Relaxed structures: YZnAl

In YZnAl, every Zn atom was replaced by Ag or Cd. Each began in the structure of YZnAl, and the atoms and the lattice relaxed within its symmetry.

YZnAl (P63/mmc), unstable to distortion according to a learned potential, relaxed in BEEF-vdW (VASP):
{"group": "P6_3/mmc", "cell": {"a": 4.48, "c": 7.22}, "sites": [["Al", "2d", "1/3", "2/3", 0.75], ["Y", "2a", 0, 0, 0], ["Zn", "2c", "1/3", "2/3", 0.25]]}

YAgAl (P63/mmc), unstable to distortion according to a learned potential, relaxed in r2SCAN (VASP):
{"group": "P6_3/mmc", "cell": {"a": 4.589, "c": 7.122}, "sites": [["Ag", "2c", "1/3", "2/3", 0.25], ["Al", "2d", "1/3", "2/3", 0.75], ["Y", "2a", 0, 0, 0]]}

YAgAl (P63/mmc), unstable to distortion according to a learned potential, relaxed in PBEsol (VASP):
{"group": "P6_3/mmc", "cell": {"a": 4.569, "c": 6.95}, "sites": [["Ag", "2c", "1/3", "2/3", 0.25], ["Al", "2d", "1/3", "2/3", 0.75], ["Y", "2a", 0, 0, 0]]}

YAgAl (P63/mmc), unstable to distortion according to a learned potential, relaxed in BEEF-vdW (VASP):
{"group": "P6_3/mmc", "cell": {"a": 4.657, "c": 7.029}, "sites": [["Ag", "2c", "1/3", "2/3", 0.25], ["Al", "2d", "1/3", "2/3", 0.75], ["Y", "2a", 0, 0, 0]]}

YCdAl (P63/mmc), unstable to distortion according to a learned potential, relaxed in r2SCAN (VASP):
{"group": "P6_3/mmc", "cell": {"a": 4.68, "c": 7.229}, "sites": [["Al", "2d", "1/3", "2/3", 0.75], ["Cd", "2c", "1/3", "2/3", 0.25], ["Y", "2a", 0, 0, 0]]}

YCdAl (P63/mmc), unstable to distortion according to a learned potential, relaxed in PBEsol (VASP):
{"group": "P6_3/mmc", "cell": {"a": 4.671, "c": 7.007}, "sites": [["Al", "2d", "1/3", "2/3", 0.75], ["Cd", "2c", "1/3", "2/3", 0.25], ["Y", "2a", 0, 0, 0]]}

YCdAl (P63/mmc), unstable to distortion according to a learned potential, relaxed in BEEF-vdW (VASP):
{"group": "P6_3/mmc", "cell": {"a": 4.757, "c": 7.084}, "sites": [["Al", "2d", "1/3", "2/3", 0.75], ["Cd", "2c", "1/3", "2/3", 0.25], ["Y", "2a", 0, 0, 0]]}

YAgAl (P63/mmc), held on the lattice of YZnAl, relaxed in r2SCAN (VASP):
{"group": "P6_3/mmc", "cell": {"a": 4.426, "c": 7.313}, "sites": [["Ag", "2c", "1/3", "2/3", 0.25], ["Al", "2d", "1/3", "2/3", 0.75], ["Y", "2a", 0, 0, 0]]}

YAgAl (P63/mmc), held on the lattice of YZnAl, relaxed in PBEsol (VASP):
{"group": "P6_3/mmc", "cell": {"a": 4.418, "c": 7.118}, "sites": [["Ag", "2c", "1/3", "2/3", 0.25], ["Al", "2d", "1/3", "2/3", 0.75], ["Y", "2a", 0, 0, 0]]}

YAgAl (P63/mmc), held on the lattice of YZnAl, relaxed in BEEF-vdW (VASP):
{"group": "P6_3/mmc", "cell": {"a": 4.479, "c": 7.221}, "sites": [["Ag", "2c", "1/3", "2/3", 0.25], ["Al", "2d", "1/3", "2/3", 0.75], ["Y", "2a", 0, 0, 0]]}
